Relaxed structures: LiMoPO5

Biaxial strain was applied to LiMoPO5 in the (100) plane. Positive strain is tensile. The atoms and the rest of the lattice relaxed, so that the only stress is the imposed one.

LiMoPO5 (Pnma), -0.5% biaxial strain in the (100) plane, spin-polarized, relaxed in LDA:
{"group": "Pnma", "cell": {"a": 7.301, "b": 6.473, "c": 7.222}, "sites": [["Li", "4a", 0, 0, 0], ["Mo", "4c", 0.1413, 0.25, 0.7321], ["O", "4c", 0.0442, 0.25, 0.4773], ["O", "4c", 0.1057, 0.75, 0.1791], ["O", "4c", 0.1962, 0.25, 0.0163], ["O", "8d", 0.1324, 0.5615, 0.7665], ["P", "4c", 0.1306, 0.75, 0.6388]]}

LiMoPO5 (Pnma), +0.5% biaxial strain in the (100) plane, spin-polarized, relaxed in LDA:
{"group": "Pnma", "cell": {"a": 7.275, "b": 6.538, "c": 7.294}, "sites": [["Li", "4a", 0, 0, 0], ["Mo", "4c", 0.1404, 0.25, 0.2683], ["O", "4c", 0.0445, 0.25, 0.5209], ["O", "4c", 0.1061, 0.75, 0.821], ["O", "4c", 0.1962, 0.25, 0.9855], ["O", "8d", 0.1314, 0.5617, 0.2373], ["P", "4c", 0.1304, 0.75, 0.3627]]}

LiMoPO5 (Pnma), +1% biaxial strain in the (100) plane, spin-polarized, relaxed in LDA:
{"group": "Pnma", "cell": {"a": 7.262, "b": 6.571, "c": 7.33}, "sites": [["Li", "4a", 0, 0, 0], ["Mo", "4c", 0.1401, 0.25, 0.2686], ["O", "4c", 0.0446, 0.25, 0.52], ["O", "4c", 0.1062, 0.75, 0.8209], ["O", "4c", 0.1961, 0.25, 0.9863], ["O", "8d", 0.1311, 0.5619, 0.2392], ["P", "4c", 0.1304, 0.75, 0.3634]]}

LiMoPO5 (Pnma), +1% biaxial strain in the (100) plane, other dimensions held, spin-polarized, relaxed in LDA:
{"group": "Pnma", "cell": {"a": 7.288, "b": 6.571, "c": 7.33}, "sites": [["Li", "4a", 0, 0, 0], ["Mo", "4c", 0.1403, 0.25, 0.2686], ["O", "4c", 0.0443, 0.25, 0.52], ["O", "4c", 0.1062, 0.75, 0.8203], ["O", "4c", 0.1966, 0.25, 0.9864], ["O", "8d", 0.1311, 0.5619, 0.2394], ["P", "4c", 0.1303, 0.75, 0.3638]]}
